Tetragonal NbAl8 from first principles

NbAl8 was modelled from TiAl8 (I4/mmm) by replacing Ti by Nb.

Method
Our DFT code relaxed the cell in r2SCAN, with our DFT code's soft PAW datasets, plane waves to 500 eV, Gaussian smearing of 0.1 eV. A copy was also relaxed with the hybrid HSE06 (our DFT code), PBEsol (our DFT code) and the hybrid HISS+SOC (our DFT code).

Computing times, on virtual CPUs of a shared AMD EPYC server
Method | k-points | One run
r2SCAN (our DFT code) | 8×8×8 | 26 s on 1 CPU
r2SCAN (VASP) | 8×8×8 | not given
PBEsol (our DFT code) | 8×8×8 | 21 s on 1 CPU
MS2 (GPAW) | 8×8×8 | not given
HISS+SOC (our DFT code) | 8×8×8 | 1.7 min on 16 CPUs
HSE06 (our DFT code) | 8×8×8 | 29 s on 6 CPUs
PBEsol+DMFT (w2dynamics) | 10×10×10 | not given
One run is the wall time to compute the 9-atom cell from scratch, at fixed geometry with those k-points, plus any analysis of its bands, orbitals and charges, which differs between methods. DMFT's k-points and times are for primitive cells, which can have fewer atoms, and one run covers its bands and all the iterations of its loop.

A machine-learned potential finds that this structure, once disturbed, distorts and gains at least 9 meV per atom. HSE06 tends to make a metal's bands too wide and its moments too large, so a GGA is often nearer to measurement. HISS+SOC tends to make a metal's bands too wide and its moments too large, so a GGA is often nearer to measurement. HISS is a doubly range-separated hybrid on PBE, with exact exchange only at middle range. The density of states is a broadened average over interpolated bands, and can be 20% or more from the value at the Fermi level itself.

Structure
The crystal is tetragonal (I4/mmm). Its primitive cell in POSCAR format:
NbAl8
1.0
-4.3602 4.3602 1.9017
4.3602 -4.3602 1.9017
4.3602 4.3602 -1.9017
Al Nb
8 1
Direct
0.3354 0.3354 0.6708
0.6646 0.6646 0.3292
0.3354 0.6646 0
0.6646 0.3354 0
0 0.3303 0.3303
0 0.6697 0.6697
0.3303 0 0.3303
0.6697 0 0.6697
0 0 0

Properties
Method | Formation energy (eV/atom) | Volume per atom (Å³) | Density of states at E_F (states/eV per atom) | Highest phonon at Γ (cm⁻¹)
r2SCAN | −0.084 | 16.07 | 0.53 | n/a
HSE06 | −0.085 | 16.27 | 0.46 | 306
PBEsol | −0.076 | 16.13 | 0.59 | 304
HISS+SOC | n/a | 16.14 | 0.42 | n/a

It has no band gap in r2SCAN, and the states at the Fermi level are mainly Al p and Nb d. It has none in HISS+SOC or HSE06 either. Dynamical mean-field theory (PBEsol+DMFT in w2dynamics; U = 3 eV and J = 0.48 eV on Nb d) describes the paramagnet at 600 K. Such results depend on U and J. The paramagnet is a Fermi liquid. It has a mass enhancement of 1.1 and no large unscreened d moment.

Stability
At 0 K, optPBE-vdW in the program VASP finds no imaginary vibration at the zone centre, though HSE06 finds it unstable against strain.